Computed properties of Ge2BiGaS5 (P3m1)

Ge2BiGaS5 was built from Ge2SbGaTe5 (P3m1; itself made from Ge2Sb2Te5 by substitution) by replacing Sb by Bi, then replacing Te by S.

How was it computed?
The geometry is from rev-vdW-DF2 (Quantum ESPRESSO, 50 Ry cutoff) under symmetry constraints. Single-point runs followed with the hybrid HSE03 (VASP) and SCAN (VASP).

Computing times, on virtual CPUs of a shared server
Method | k-points | One run
rev-vdW-DF2 (Quantum ESPRESSO) | 7×7×2 | 3.4 min on 8 CPUs
SCAN (VASP) | 7×7×2 | not given
HSE03 (VASP) | 4×4×1 | not given
One run is the wall time to compute the 9-atom cell from scratch, at fixed geometry with those k-points, plus any analysis of its bands, orbitals and charges, which differs between methods.

A machine-learned potential finds that this structure, once disturbed, distorts and gains at least 29 meV per atom. The HSE03 k-mesh misses a band edge, which was reached by a step of 0.35 eV along the rev-vdW-DF2 bands. Spin-orbit coupling is left out of the properties listed below, though the crystal holds Bi. The formation energy's elemental references include the S8 molecule.

Where are the atoms?
The crystal is trigonal (P3m1). Its primitive cell in extended XYZ format, in Å:
9
Lattice="-1.9002 3.2912 0 -1.9002 -3.2912 0 0 0 15.2714" pbc="T T T"
Ga 0 0 4.872
Ge -1.9 -1.097 13.841
Ge -1.9 1.097 1.703
Bi 0 0 10.31
S 0 0 0.15
S -1.9 1.097 12.315
S -1.9 -1.097 3.213
S -1.9 -1.097 8.745
S -1.9 1.097 5.937

What does the calculation predict?
Band gap (eV): rev-vdW-DF2 gives 0.38, HSE03 gives 0.64, SCAN gives 0.42
Formation energy (eV/atom): rev-vdW-DF2 gives −0.440
Volume per atom (Å³): rev-vdW-DF2 gives 21.22
Harmonic-mean hole mass (m_e): rev-vdW-DF2 gives 0.50, SCAN gives 0.39

In rev-vdW-DF2 the gap is indirect; the conduction edge is mainly S p, Ge p and Ga s. Local-orbital LDA in the program CP2K disagrees on the band gap, giving 0.10 eV.

What is known of its stability?
At 0 K, local-orbital LDA in the program CP2K finds it unstable, with imaginary vibration at the zone centre (down to 62i cm⁻¹).